Computed properties of Mn2YNbO6 (Cc)

Mn2YNbO6 was built from Mg2InVO6 (Cc; itself made from MgSiO3 by substitution) by replacing In by Y, then replacing V by Nb, then replacing Mg by Mn.

How was it computed?
The geometry is from r2SCAN (VASP, 520 eV cutoff) under symmetry constraints. Values from PBE (VASP) and the machine-learned potential MACE-MPA-0 follow a separate relaxation.

Computing times, on virtual CPUs of a shared server
Method | k-points | One run
r2SCAN (VASP) | 3×3×4 | 7.6 min on 16 CPUs
PBE (VASP) | 3×3×4 | 4.4 min on 6 CPUs
TPSS (VASP) | 3×3×4 | 12 min on 16 CPUs
MACE-MPA-0 | n/a | under 1 s on 1 CPU
One run is the wall time to compute the 20-atom cell from scratch, at fixed geometry with those k-points, plus any analysis of its bands, orbitals and charges, which differs between methods.

The formation energy's elemental references include antiferromagnetic fcc Mn. The spins were started parallel, and another order may lie lower.

Where are the atoms?
data_Mn2YNbO6
_symmetry_space_group_name_H-M 'Cc'
_symmetry_Int_Tables_number 9
_cell_length_a 11.922
_cell_length_b 7.829
_cell_length_c 6.179
_cell_angle_alpha 90
_cell_angle_beta 110.76
_cell_angle_gamma 90
loop_
_atom_site_label
_atom_site_fract_x
_atom_site_fract_y
_atom_site_fract_z
O1 0.3622 0.0521 0.0522
O2 0.3113 0.6274 0.1861
O3 0.1777 0.1958 0.285
O4 0.1632 0.5727 0.4501
O5 0.0623 0.1238 0.6125
O6 0.4124 0.3457 0.3911
Mn1 0.0012 0.6783 0.2531
Mn2 0.0017 0.0857 0.2553
Nb1 0.2511 0.4128 0.3153
Y1 0.257 0.1002 0.6991

What does the calculation predict?
Band gap (eV): r2SCAN gives 1.44, PBE gives 0.94
Formation energy (eV/atom): r2SCAN gives −2.752, PBE gives −2.353
Spin moment per atom (μB): r2SCAN gives 1.00, PBE gives 1.00
Volume per atom (Å³): r2SCAN gives 13.48, PBE gives 13.76, MACE-MPA-0 gives 14.21

In r2SCAN the valence edge is mainly Mn d and O p; the conduction edge is mainly Nb d.

What is known of its stability?
At 0 K, MACE-MPA-0 finds no imaginary vibration in a supercell of 40 atoms.